Relaxed structures: Co2CuAl3

Films of Co2CuAl3 with (110) faces were cut to different thicknesses. Each has the bulk's composition, and bare surfaces. The in-plane lattice was held at the bulk's, and all atoms relaxed.

The (110) surface of Co2CuAl3 (P4/mmm), 4.0 Å film, spin-polarized, relaxed in r2SCAN:
12
Lattice="8.8774 0 0 0 3.9916 0 0 0 14.9954" pbc="T T F"
Cu 0 1.996 6.445
Al 1.561 0 6.497
Al 4.439 0 6.529
Al 7.316 0 6.497
Co 2.966 1.996 6.462
Co 5.911 1.996 6.462
Co 2.966 0 8.533
Co 5.911 0 8.533
Al 1.561 1.996 8.498
Al 4.439 1.996 8.467
Al 7.316 1.996 8.498
Cu 0 0 8.551

The (110) surface of Co2CuAl3 (P4/mmm), 4.0 Å film, spin-polarized, relaxed in PBEsol:
12
Lattice="8.8698 0 0 0 3.9908 0 0 0 14.9954" pbc="T T F"
Al 1.587 0 6.471
Al 4.435 0 6.478
Al 7.282 0 6.471
Cu 0 1.995 6.479
Co 2.99 1.995 6.525
Co 5.88 1.995 6.525
Cu 0 0 8.516
Co 2.99 0 8.47
Co 5.88 0 8.47
Al 1.587 1.995 8.524
Al 4.435 1.995 8.517
Al 7.282 1.995 8.524

The (110) surface of Co2CuAl3 (P4/mmm), 6.0 Å film, spin-polarized, relaxed in r2SCAN:
18
Lattice="8.8774 0 0 0 3.9916 0 0 0 16.9908" pbc="T T F"
Al 1.574 0 6.43
Al 7.303 0 6.43
Al 4.439 0 6.477
Cu 0 1.996 6.487
Co 2.979 1.996 6.512
Co 5.899 1.996 6.512
Cu 0 0 8.495
Co 2.982 0 8.495
Co 5.896 0 8.495
Al 1.605 1.996 8.495
Al 4.439 1.996 8.495
Al 7.272 1.996 8.495
Al 4.439 0 10.514
Cu 0 1.996 10.503
Co 2.979 1.996 10.479
Co 5.899 1.996 10.479
Al 1.574 0 10.56
Al 7.303 0 10.56

The (110) surface of Co2CuAl3 (P4/mmm), 6.0 Å film, spin-polarized, relaxed in PBEsol:
18
Lattice="8.8698 0 0 0 3.9908 0 0 0 16.9908" pbc="T T F"
Al 1.606 0 6.43
Al 4.435 0 6.428
Al 7.264 0 6.43
Cu 0 1.995 6.526
Co 2.999 1.995 6.57
Co 5.871 1.995 6.57
Cu 0 0 8.495
Co 2.993 0 8.495
Co 5.877 0 8.495
Al 1.603 1.995 8.495
Al 4.435 1.995 8.495
Al 7.267 1.995 8.495
Co 2.999 1.995 10.421
Co 5.871 1.995 10.421
Cu 0 1.995 10.464
Al 1.606 0 10.56
Al 4.435 0 10.563
Al 7.264 0 10.56

The (110) surface of Co2CuAl3 (P4/mmm), 8.0 Å film, relaxed in r2SCAN:
24
Lattice="8.8774 0 0 0 3.9916 0 0 0 18.9862" pbc="T T F"
Al 1.615 0 6.424
Al 4.439 0 6.412
Al 7.262 0 6.424
Cu 0 1.996 6.527
Co 3.012 1.996 6.581
Co 5.866 1.996 6.581
Cu 0 0 8.504
Co 3.007 0 8.518
Co 5.87 0 8.518
Al 1.613 1.996 8.479
Al 4.439 1.996 8.491
Al 7.264 1.996 8.479
Al 1.613 0 10.507
Al 4.439 0 10.495
Al 7.264 0 10.507
Cu 0 1.996 10.483
Co 3.007 1.996 10.468
Co 5.87 1.996 10.468
Co 3.012 0 12.405
Co 5.866 0 12.405
Cu 0 0 12.459
Al 1.615 1.996 12.562
Al 4.439 1.996 12.574
Al 7.262 1.996 12.562

The (110) surface of Co2CuAl3 (P4/mmm), 8.0 Å film, relaxed in PBEsol:
24
Lattice="8.8698 0 0 0 3.9908 0 0 0 18.9862" pbc="T T F"
Al 1.622 0 6.416
Al 4.435 0 6.396
Al 7.247 0 6.416
Cu 0 1.995 6.531
Co 3.015 1.995 6.587
Co 5.855 1.995 6.587
Cu 0 0 8.498
Co 3 0 8.518
Co 5.87 0 8.518
Al 1.614 1.995 8.481
Al 4.435 1.995 8.498
Al 7.256 1.995 8.481
Al 1.614 0 10.505
Al 4.435 0 10.488
Al 7.256 0 10.505
Cu 0 1.995 10.488
Co 3 1.995 10.468
Co 5.87 1.995 10.468
Co 3.015 0 12.399
Co 5.855 0 12.399
Cu 0 0 12.455
Al 1.622 1.995 12.57
Al 4.435 1.995 12.591
Al 7.247 1.995 12.57

The (110) surface of Co2CuAl3 (P4/mmm), 10.0 Å film, spin-polarized, relaxed in r2SCAN:
30
Lattice="8.8774 0 0 0 3.9916 0 0 0 20.9815" pbc="T T F"
Al 1.559 0 6.431
Al 7.319 0 6.431
Al 4.439 0 6.454
Cu 0 1.996 6.504
Co 2.973 1.996 6.511
Co 5.905 1.996 6.511
Cu 0 0 8.526
Co 3.002 0 8.518
Co 5.876 0 8.518
Al 1.613 1.996 8.476
Al 4.439 1.996 8.465
Al 7.265 1.996 8.476
Al 1.62 0 10.491
Al 4.439 0 10.491
Al 7.257 0 10.491
Cu 0 1.996 10.491
Co 3.011 1.996 10.491
Co 5.866 1.996 10.491
Cu 0 0 12.456
Co 3.002 0 12.463
Co 5.876 0 12.463
Al 1.613 1.996 12.506
Al 4.439 1.996 12.516
Al 7.265 1.996 12.506
Al 4.439 0 14.527
Cu 0 1.996 14.477
Co 2.973 1.996 14.471
Co 5.905 1.996 14.471
Al 1.559 0 14.55
Al 7.319 0 14.55

The (110) surface of Co2CuAl3 (P4/mmm), 10.0 Å film, spin-polarized, relaxed in PBEsol:
30
Lattice="8.8698 0 0 0 3.9908 0 0 0 20.9815" pbc="T T F"
Al 1.61 0 6.41
Al 4.435 0 6.418
Al 7.26 0 6.41
Cu 0 1.995 6.523
Co 2.997 1.995 6.569
Co 5.873 1.995 6.569
Cu 0 0 8.491
Co 3 0 8.526
Co 5.87 0 8.526
Al 1.608 1.995 8.477
Al 4.435 1.995 8.488
Al 7.262 1.995 8.477
Al 1.607 0 10.491
Al 4.435 0 10.491
Al 7.262 0 10.491
Cu 0 1.995 10.491
Co 2.997 1.995 10.491
Co 5.873 1.995 10.491
Cu 0 0 12.491
Co 3 0 12.455
Co 5.87 0 12.455
Al 1.608 1.995 12.505
Al 4.435 1.995 12.493
Al 7.262 1.995 12.505
Co 2.997 1.995 14.412
Co 5.873 1.995 14.412
Cu 0 1.995 14.459
Al 1.61 0 14.572
Al 4.435 0 14.564
Al 7.26 0 14.572
